Pt2NiZn (Cmmm)

The starting structure is a calculated one from the Alexandria database (agm003186630).

Method
The geometry is from r2SCAN (our DFT code, 500 eV cutoff) under symmetry constraints. Values from the hybrid HSE06 (our DFT code) follow a separate relaxation.

Computing times, on virtual CPUs of a shared AMD EPYC server
Method | k-points | One run
r2SCAN (our DFT code) | 9×9×14 | 48 s on 1 CPU
rSCAN (VASP) | 9×9×14 | not given
HSE12s (our DFT code) | 7×7×11 | 57 s on 4 CPUs
HSE06 (our DFT code) | 7×7×11 | 36 s on 4 CPUs
One run is the wall time to compute the 4-atom cell from scratch, at fixed geometry with those k-points, plus any analysis of its bands, orbitals and charges, which differs between methods.

The properties listed below are for a state with no moment on Ni. The plasma energy is the unscreened one, from the bands' slopes on the Fermi surface, which was sampled on a fine grid of its own, and not on the k-mesh. It is not the plasmon's energy, which is shifted by transitions between bands. Among metals that have been measured, Drude fits to optical data mostly come within 10% of such values for simple and noble metals. They are up to about 40% lower for transition metals and their compounds, and lower still for strongly correlated ones. The mean over directions is a root mean square. Spin-orbit coupling can matter with Pt: in tests on metals with 5d elements, it lowered the plasma energy by 5% typically and 17% at most. The resistivity is only the part that phonons cause in a perfect, ordered crystal, by the Boltzmann equation with harmonic phonons and no thermal expansion. In tests, half of 74 compounds measured 1.1 to 2 times r2SCAN's value, or 1.2 to 2.1 times PBEsol's, in part from their defects. A quarter measured more, carbides often several times as much, and a few about a third less than was computed. Spin-orbit coupling is left out, and can matter with Pt: in tests with Ta, W, Re, Ir and Pt, leaving it out put the resistivity 4 to 36% low. The mean over directions is the inverse of the mean conductivity, and is near a polycrystal's value. HSE06 tends to make a metal's bands too wide and its moments too large, so a GGA is often nearer to measurement.

Structure
data_Pt2NiZn
_symmetry_space_group_name_H-M 'Cmmm'
_symmetry_Int_Tables_number 65
_cell_length_a 5.55
_cell_length_b 6.982
_cell_length_c 2.786
_cell_angle_alpha 90
_cell_angle_beta 90
_cell_angle_gamma 90
loop_
_atom_site_label
_atom_site_fract_x
_atom_site_fract_y
_atom_site_fract_z
Ni1 0 0 0
Zn1 0 0.5 0
Pt1 0.25 0.25 0.5

Properties
Property | r2SCAN | HSE06
Formation energy (eV/atom) | −0.357 | −0.372
Volume per atom (Å³) | 13.50 | 13.51
Resistivity from phonons at 300 K (mean over directions), in μΩ cm | 9.43 | n/a
Drude plasma energy (mean over directions), in eV | 5.87 | n/a

It has no band gap in r2SCAN, and the states at the Fermi level are mainly Ni d and Pt d. It has none in HSE06 either. VdW-DF2 in the program VASP disagrees on the volume per atom, giving 15.33 Å³.

Stability
At 0 K, r2SCAN finds no imaginary vibration in a supercell of 180 atoms.